Relaxed structures: Ni4SiGe3

Superlattices of Ni4SiGe3 and Co4SiGe3 were built with (010) interfaces. Each has n planes of Ni and then n of Co, and n was varied. Indices refer to the conventional cell of the ordered crystal (Pm). Each stands free: its atoms and lattice relaxed, so the two kinds of layer share one in-plane lattice. The two pure crystals are given unstrained, in the same structure.

Ni4SiGe3 (Pm), relaxed in vdW-DF-cx (SIESTA):
{"group": "Pm", "cell": {"a": 5.344, "b": 3.416, "c": 5.764, "beta": 90.06}, "sites": [["Ge", "1a", 0.1837, 0, 0.5876], ["Ge", "1a", 0.6836, 0, 0.9174], ["Ge", "1b", 0.8127, 0.5, 0.4115], ["Ni", "1a", 0.018, 0, 0.1832], ["Ni", "1a", 0.4984, 0, 0.3051], ["Ni", "1b", 0.4902, 0.5, 0.6912], ["Ni", "1b", 0.998, 0.5, 0.8197], ["Si", "1b", 0.3152, 0.5, 0.0843]]}

Co2Ni2SiGe3 (Pm), 1 + 1 superlattice, relaxed in PBE (VASP):
{"group": "Pm", "cell": {"a": 5.328, "b": 3.315, "c": 5.935, "beta": 90.1}, "sites": [["Co", "1a", 0.5008, 0, 0.2966], ["Co", "1a", 0.9868, 0, 0.1917], ["Ge", "1a", 0.3122, 0, 0.9287], ["Ge", "1a", 0.8118, 0, 0.5731], ["Ge", "1b", 0.1947, 0.5, 0.4125], ["Ni", "1b", 0.5056, 0.5, 0.6957], ["Ni", "1b", 0.9966, 0.5, 0.8154], ["Si", "1b", 0.6916, 0.5, 0.0863]]}

Co2Ni2SiGe3 (Pm), 1 + 1 superlattice, relaxed in r2SCAN (VASP):
{"group": "Pm", "cell": {"a": 5.225, "b": 3.318, "c": 5.873, "beta": 90.12}, "sites": [["Co", "1a", 0.5004, 0, 0.2943], ["Co", "1a", 0.9886, 0, 0.1947], ["Ge", "1a", 0.3119, 0, 0.9276], ["Ge", "1a", 0.8107, 0, 0.5739], ["Ge", "1b", 0.1947, 0.5, 0.4119], ["Ni", "1b", 0.505, 0.5, 0.6968], ["Ni", "1b", 0.9971, 0.5, 0.8141], ["Si", "1b", 0.6915, 0.5, 0.0868]]}

Co2Ni2SiGe3 (Pm), 1 + 1 superlattice, relaxed in vdW-DF-cx (SIESTA):
{"group": "Pm", "cell": {"a": 5.334, "b": 3.283, "c": 5.905, "beta": 90.06}, "sites": [["Co", "1a", 0.5, 0, 0.2995], ["Co", "1a", 0.9857, 0, 0.1896], ["Ge", "1a", 0.3138, 0, 0.9292], ["Ge", "1a", 0.8139, 0, 0.5729], ["Ge", "1b", 0.1927, 0.5, 0.4134], ["Ni", "1b", 0.5067, 0.5, 0.6939], ["Ni", "1b", 0.998, 0.5, 0.8166], ["Si", "1b", 0.6892, 0.5, 0.0848]]}

Co2Ni2SiGe3 (P1), 2 + 2 superlattice, relaxed in vdW-DF-cx (SIESTA):
16
Lattice="-0.0004 -5.3448 -0.0037 -5.9114 -0.0029 -0.0004 -0.0005 -0.0047 -6.5498" pbc="T T T"
Co -4.778 -5.284 -6.527
Ge -2.526 -4.337 -6.53
Co -4.15 -2.679 -6.522
Ge -0.42 -1.671 -6.527
Si -5.509 -3.691 -4.957
Co -1.782 -2.72 -4.924
Ge -3.385 -1.029 -4.931
Co -1.122 -0.013 -4.936
Ni -4.815 -5.266 -3.31
Ge -2.454 -4.353 -3.293
Ni -4.129 -2.703 -3.316
Ge -0.467 -1.674 -3.295
Ni -1.076 -5.339 -1.609
Si -5.411 -3.68 -1.608
Ni -1.808 -2.709 -1.626
Ge -3.468 -1.026 -1.625
